Relaxed structures: Cd4ZnTe5

One point defect at a time was put into Cd4ZnTe5: Zn-on-Cd antisite (site 1 of 2); Cd vacancy (site 2 of 2). The perfect cell has 30 atoms. Its lattice was held, and the atoms relaxed.

A neutral Zn-on-Cd antisite (site 1 of 2) in Cd4ZnTe5 (I-4m2), 30-atom cell, relaxed in r2SCAN (VASP):
30
Lattice="4.5691 4.5691 0 9.1381 -4.5691 0 -2.2845 -2.2845 -16.2214" pbc="T T T"
Te 6.854 -4.569 -14.802
Te 2.278 0.004 -14.799
Te 6.86 -0.004 -14.799
Cd 4.575 -4.578 -13.102
Cd 9.132 -4.56 -13.102
Cd 4.569 0 -13.11
Te 0.019 -2.28 -11.425
Te 4.55 -2.289 -11.425
Te 9.138 -2.285 -11.4
Cd 2.285 -2.285 -9.704
Cd 6.83 -2.26 -9.74
Cd 2.308 2.26 -9.74
Te 6.854 -4.569 -8.093
Te 2.405 0 -8.011
Te 6.733 0 -8.011
Cd 0.03 -0.029 -6.441
Zn 4.569 0 -6.44
Cd 9.108 0.029 -6.441
Te 4.569 -2.165 -4.87
Te 4.569 2.165 -4.87
Te 9.138 -2.285 -4.788
Cd 6.854 2.285 -3.175
Cd 6.83 -2.264 -3.142
Cd 2.308 2.264 -3.142
Te 2.28 -0.016 -1.45
Te 6.858 0.016 -1.45
Te 11.423 0 -1.47
Zn 9.131 -4.568 -0.018
Zn 4.569 0 -0.013
Zn 9.145 -0.001 -0.018

A neutral Zn-on-Cd antisite (site 1 of 2) in Cd4ZnTe5 (I-4m2), 30-atom cell, relaxed in PBEsol (VASP):
30
Lattice="4.5297 4.5297 0 9.0593 -4.5297 0 -2.2648 -2.2648 -16.0406" pbc="T T T"
Te 6.794 -4.53 -14.632
Te 2.258 0.005 -14.631
Te 6.801 -0.005 -14.631
Cd 4.535 -4.539 -12.953
Cd 9.055 -4.521 -12.953
Cd 4.53 0 -12.962
Te 0.018 -2.261 -11.296
Te 4.511 -2.269 -11.296
Te 9.059 -2.265 -11.272
Cd 2.265 -2.265 -9.597
Cd 6.772 -2.241 -9.631
Cd 2.287 2.241 -9.631
Te 6.795 -4.53 -8.003
Te 2.381 0 -7.924
Te 6.679 0 -7.924
Cd 0.028 -0.028 -6.37
Zn 4.53 0 -6.368
Cd 9.031 0.028 -6.37
Te 4.529 -2.15 -4.814
Te 4.53 2.15 -4.814
Te 9.059 -2.265 -4.736
Cd 6.771 -2.246 -3.109
Cd 2.288 2.246 -3.109
Cd 6.795 2.265 -3.14
Te 11.324 0 -1.457
Te 2.261 -0.016 -1.437
Te 6.799 0.016 -1.437
Zn 9.053 -4.526 -0.02
Zn 4.53 0 -0.013
Zn 9.066 -0.004 -0.02

A neutral Cd vacancy (site 2 of 2) in Cd4ZnTe5 (I-4m2), 30-atom cell, spin-polarized, relaxed in r2SCAN (VASP):
29
Lattice="4.5691 4.5691 0 9.1381 -4.5691 0 -2.2845 -2.2845 -16.2214" pbc="T T T"
Zn 2.285 -2.285 -16.09
Zn 6.844 -2.236 -16.126
Zn 2.294 2.236 -16.126
Te 6.854 -4.569 -14.756
Te 2.408 -0.005 -14.688
Te 6.73 0.005 -14.688
Cd 4.507 -4.5 -13.085
Cd 0.062 -0.069 -13.085
Te 4.562 -2.087 -11.615
Te 4.576 2.087 -11.615
Te 9.138 -2.285 -11.451
Cd 2.285 -2.285 -9.948
Cd 6.754 -2.285 -9.871
Cd 2.384 2.285 -9.871
Te 6.854 -4.569 -8.155
Te 2.28 -0.016 -8.165
Te 6.858 0.016 -8.165
Cd 0.006 0.005 -6.473
Cd 4.569 0 -6.484
Cd 9.132 -0.005 -6.473
Te 4.571 -2.287 -4.766
Te 9.138 -2.285 -4.763
Te 4.567 2.287 -4.766
Cd 6.854 -2.287 -3.067
Cd 11.423 -2.282 -3.067
Cd 6.854 2.285 -3.065
Te 2.29 0.009 -1.373
Te 6.848 -0.009 -1.373
Te 11.423 0 -1.362

A neutral Cd vacancy (site 2 of 2) in Cd4ZnTe5 (I-4m2), 30-atom cell, spin-polarized, relaxed in PBEsol (VASP):
29
Lattice="4.5297 4.5297 0 9.0593 -4.5297 0 -2.2648 -2.2648 -16.0406" pbc="T T T"
Zn 2.265 -2.265 -15.871
Zn 6.785 -2.201 -15.918
Zn 2.274 2.201 -15.918
Te 6.794 -4.53 -14.571
Te 2.451 -0.01 -14.462
Te 6.609 0.01 -14.462
Cd 4.452 -4.445 -12.938
Cd 0.078 -0.084 -12.938
Te 4.516 -2 -11.541
Te 4.543 2 -11.541
Te 9.059 -2.265 -11.335
Cd 2.265 -2.265 -9.871
Cd 6.678 -2.263 -9.788
Cd 2.382 2.263 -9.788
Te 6.794 -4.53 -8.086
Te 2.259 -0.021 -8.097
Te 6.8 0.021 -8.097
Cd 0.006 0.006 -6.411
Cd 4.53 0 -6.424
Cd 9.053 -0.006 -6.411
Te 4.532 -2.267 -4.717
Te 9.059 -2.265 -4.713
Te 4.528 2.267 -4.717
Cd 6.795 -2.268 -3.026
Cd 11.324 -2.262 -3.026
Cd 6.794 2.265 -3.022
Te 2.274 0.009 -1.341
Te 6.785 -0.009 -1.341
Te 11.324 0 -1.33
